Pb5Se4Te (P-3m1)

This crystal was derived from Hg5Se4Te (P3m1) by replacing Hg by Pb, then rearranging the Se and Te atoms into a pattern of space group P-3m1.

How was it computed?
VASP relaxed the cell in PBEsol, with PBE PAW potentials (Se, Te, Pb_d), a 450 eV cutoff, Gaussian smearing of 0.02 eV. That geometry also served for G0W0@r2SCAN (VASP).

Computing times, on virtual CPUs of a shared Intel Xeon server
Method | k-points | One run
PBEsol (VASP) | 4×4×1 | 5.7 min on 2 CPUs
r2SCAN (VASP) | 4×4×1 | 13 min on 2 CPUs
MVS (VASP) | 4×4×1 | 7.9 min on 2 CPUs
HSE06 (VASP) | 3×3×1 | 6.5 min on 16 CPUs
G0W0@r2SCAN (VASP) | 3×3×1 | 22 min on 16 CPUs
One run is the wall time to compute the 20-atom cell from scratch, at fixed geometry with those k-points, plus any analysis of its bands, orbitals and charges, which differs between methods.

The G0W0@r2SCAN k-mesh misses a band edge, which was reached by a step of 0.37 eV along the PBEsol bands. Spin-orbit coupling is left out of the properties listed below, though the crystal holds Pb and Te.

Where are the atoms?
The crystal is trigonal (P-3m1). Its primitive cell in extended XYZ format, in Å:
20
Lattice="0 4.5113 2.6046 0 -4.5113 2.6046 30.9144 0 0" pbc="T T T"
Se 2.774 0 0
Se 8.879 0 0
Se 14.982 0 0
Se 5.836 -1.504 2.605
Se 11.935 -1.504 2.605
Se 18.038 -1.504 2.605
Se 24.143 -1.504 2.605
Se 21.081 0 0
Te 30.465 -1.504 2.605
Te 27.366 0 0
Pb 30.647 0 0
Pb 5.829 0 0
Pb 11.932 0 0
Pb 18.034 0 0
Pb 24.128 0 0
Pb 2.789 -1.504 2.605
Pb 8.883 -1.504 2.605
Pb 14.985 -1.504 2.605
Pb 21.088 -1.504 2.605
Pb 27.184 -1.504 2.605

What does the calculation predict?
Property | PBEsol | G0W0@r2SCAN
Band gap (eV) | 0.73 | 1.22
Formation energy (eV/atom) | −0.364 | n/a
Volume per atom (Å³) | 36.32 | n/a

In PBEsol the gap is nearly direct; the valence edge is mainly Te p and Pb s; the conduction edge is mainly Pb p. The tight-binding model GFN1-xTB disagrees on the volume per atom, giving 33.60 Å³.

What is known of its stability?
At 0 K, the machine-learned potential PET-OMat-S finds a vibration that is very soft or unstable.